Relaxed structures: AlCo2Ni

In AlCo2Ni, a fraction x of the Co atoms was replaced by Rh. Every composition used one cell of 8 atoms with 4 of these sites, and the atoms and the lattice relaxed.

AlCo2Ni (P4/mmm), spin-polarized, relaxed in N12 (VASP):
{"group": "P4/mmm", "cell": {"a": 3.445, "c": 3.705}, "sites": [["Al", "1a", 0, 0, 0], ["Co", "2e", 0, 0.5, 0.5], ["Ni", "1c", 0.5, 0.5, 0]]}

AlCo2Ni (P4/mmm), spin-polarized, relaxed in rVV10 (VASP):
{"group": "P4/mmm", "cell": {"a": 3.499, "c": 3.776}, "sites": [["Al", "1a", 0, 0, 0], ["Co", "2e", 0, 0.5, 0.5], ["Ni", "1c", 0.5, 0.5, 0]]}

AlCo2Ni (P4/mmm), spin-polarized, relaxed in HISS (our DFT code) (doubtful: it relaxed to a cell whose proportions differ from the given one's by over 8%):
{"group": "P4/mmm", "cell": {"a": 3.414, "c": 3.972}, "sites": [["Al", "1a", 0, 0, 0], ["Co", "2e", 0, 0.5, 0.5], ["Ni", "1c", 0.5, 0.5, 0]]}

Al2Co3RhNi2 (Fmmm), spin-polarized, relaxed in N12 (VASP):
{"group": "Fmmm", "cell": {"a": 6.973, "b": 7.161, "c": 7.379}, "sites": [["Al", "8d", 0.25, 0, 0.25], ["Co", "4a", 0, 0, 0], ["Co", "8e", 0.25, 0.25, 0], ["Ni", "8c", 0, 0.25, 0.25], ["Rh", "4b", 0, 0, 0.5]]}

AlCoRhNi (Pmmm), spin-polarized, relaxed in N12 (VASP):
{"group": "Pmmm", "cell": {"a": 3.572, "b": 3.635, "c": 3.674}, "sites": [["Al", "1a", 0, 0, 0], ["Co", "1g", 0, 0.5, 0.5], ["Ni", "1d", 0.5, 0, 0.5], ["Rh", "1f", 0.5, 0.5, 0]]}

AlCoRhNi (Pmmm), spin-polarized, relaxed in rVV10 (VASP):
{"group": "Pmmm", "cell": {"a": 3.574, "b": 3.686, "c": 3.836}, "sites": [["Al", "1a", 0, 0, 0], ["Co", "1g", 0, 0.5, 0.5], ["Ni", "1d", 0.5, 0, 0.5], ["Rh", "1f", 0.5, 0.5, 0]]}

AlCoRhNi (Pmmm), spin-polarized, relaxed in r2SCAN (our DFT code) (doubtful):
{"group": "Pmmm", "cell": {"a": 3.436, "b": 3.684, "c": 3.883}, "sites": [["Al", "1a", 0, 0, 0], ["Co", "1g", 0, 0.5, 0.5], ["Ni", "1d", 0.5, 0, 0.5], ["Rh", "1f", 0.5, 0.5, 0]]}

AlCoRhNi (Pmmm), spin-polarized, relaxed in HISS (our DFT code) (doubtful):
{"group": "Pmmm", "cell": {"a": 3.445, "b": 3.645, "c": 4.068}, "sites": [["Al", "1a", 0, 0, 0], ["Co", "1g", 0, 0.5, 0.5], ["Ni", "1d", 0.5, 0, 0.5], ["Rh", "1f", 0.5, 0.5, 0]]}

AlCoRhNi (Pmmm), spin-polarized, relaxed in HSE06 (our DFT code) (doubtful):
{"group": "Pmmm", "cell": {"a": 3.472, "b": 3.629, "c": 4.03}, "sites": [["Al", "1a", 0, 0, 0], ["Co", "1g", 0, 0.5, 0.5], ["Ni", "1d", 0.5, 0, 0.5], ["Rh", "1f", 0.5, 0.5, 0]]}

Al2CoRh3Ni2 (Fmmm), spin-polarized, relaxed in N12 (VASP):
{"group": "Fmmm", "cell": {"a": 5.911, "b": 8.111, "c": 8.178}, "sites": [["Al", "8d", 0.25, 0, 0.25], ["Co", "4a", 0, 0, 0], ["Ni", "8e", 0.25, 0.25, 0], ["Rh", "4b", 0, 0, 0.5], ["Rh", "8c", 0, 0.25, 0.25]]}

Al2CoRh3Ni2 (Fmmm), spin-polarized, relaxed in r2SCAN (our DFT code) (doubtful):
{"group": "Fmmm", "cell": {"a": 5.906, "b": 8.144, "c": 8.316}, "sites": [["Al", "8d", 0.25, 0, 0.25], ["Co", "4a", 0, 0, 0], ["Ni", "8e", 0.25, 0.25, 0], ["Rh", "4b", 0, 0, 0.5], ["Rh", "8c", 0, 0.25, 0.25]]}

AlRh2Ni (P4/mmm), relaxed in N12 (VASP):
{"group": "P4/mmm", "cell": {"a": 4.082, "c": 3.024}, "sites": [["Al", "1a", 0, 0, 0], ["Ni", "1c", 0.5, 0.5, 0], ["Rh", "2e", 0, 0.5, 0.5]]}

AlRh2Ni (P4/mmm), relaxed in rVV10 (VASP):
{"group": "P4/mmm", "cell": {"a": 4.157, "c": 3.079}, "sites": [["Al", "1a", 0, 0, 0], ["Ni", "1c", 0.5, 0.5, 0], ["Rh", "2e", 0, 0.5, 0.5]]}

AlRh2Ni (P4/mmm), relaxed in HISS (our DFT code) (doubtful: a missing or small moment may come from starting with too little spin, or none):
{"group": "P4/mmm", "cell": {"a": 4.022, "c": 3.068}, "sites": [["Al", "1a", 0, 0, 0], ["Ni", "1c", 0.5, 0.5, 0], ["Rh", "2e", 0, 0.5, 0.5]]}
